Crystal record: EuNi4Ge2 (P42/mnm)

The starting structure is that of ErFe4Ge2 (P42/mnm), with Er replaced by Eu, and Fe replaced by Ni.

Method
VASP relaxed the atoms and the lattice in PBE+U, with PBE PAW potentials (Ni_pv, Ge_d, Eu), a 520 eV cutoff, Gaussian smearing of 0.1 eV, U = 6 eV on Eu f and 4×4×7 k-points along the computed cell's own vectors. The spins are collinear and spin–orbit coupling is left out, so no moment has an orbital part. An atom's moment is the part within a sphere round it, so the atoms' moments needn't add up to the cell's. In a test, a search of spin orders like the one below ended with antiparallel spins for three in four known antiferromagnets, and with parallel ones for seven in eight ferromagnets.

Computing times, on virtual CPUs of a shared Intel Xeon server
Method | k-points | Work | Runs | Total CPU time
PBE+U (VASP) | 4×4×7 | 1 cell of 14 atoms, relaxed | 6 | 43 h
A total includes any relaxation, mostly from another method's geometry, and further runs for band edges, spin states, other properties or references, whose cells and meshes can differ.

The PBE+U formation energy is against the pure elements, each relaxed by the same method, and has no fitted corrections. In a test on known compounds, such values lay typically 0.05 eV per atom from measured enthalpies, and over 0.18 in one case of ten. It doesn't show whether the crystal is stable against other compounds.

Structure
The crystal is tetragonal (P42/mnm). Its 14-atom cell in JSON:
{"lattice_angstrom": [[7.4358, 0.0, 0.0], [0.0, 7.4358, 0.0], [0.0, 0.0, 3.7456]], "species": ["Ni", "Ni", "Ni", "Ni", "Ni", "Ni", "Ni", "Ni", "Ge", "Ge", "Ge", "Ge", "Eu", "Eu"], "fractional": [[0.4165, 0.8481, 0.5], [0.8481, 0.4165, 0.5], [0.6519, 0.9165, 0.0], [0.3481, 0.0835, 0.0], [0.9165, 0.6519, 0.0], [0.1519, 0.5835, 0.5], [0.5835, 0.1519, 0.5], [0.0835, 0.3481, 0.0], [0.2232, 0.7768, 0.0], [0.7232, 0.7232, 0.5], [0.7768, 0.2232, 0.0], [0.2768, 0.2768, 0.5], [0.5, 0.5, 0.0], [0.0, 0.0, 0.5]]}

Spin moments in μB, in the same order of atoms:
PBE+U: 0.02 0.02 0.02 0.02 0.02 0.02 0.02 0.02 0.01 0.01 0.01 0.01 6.67 6.67

Results
Property | Method and value
Net spin moment of the 14-atom cell | PBE+U gives 14.34 μB
Formation energy | PBE+U gives −0.364 eV/atom
Volume | PBE+U gives 14.79 Å³ per atom

In PBE+U the state given has parallel spins, and no gap or one of under 0.1 eV. Its spins started with sizes of 1.5 μB on Ni and 7 μB on Eu. The crystal was first relaxed from a start with the spin of Eu opposed to those of the 3d metals, and two other patterns of signs were then tried at that geometry. The first state is the one given. The nearest other had antiparallel spins that cancel, and lay 4 meV per atom of Eu above it. So small a difference leaves the true order open. The relaxation kept the symmetry of the atoms and their starting spins. Any distortions of under 0.02 Å were then averaged out.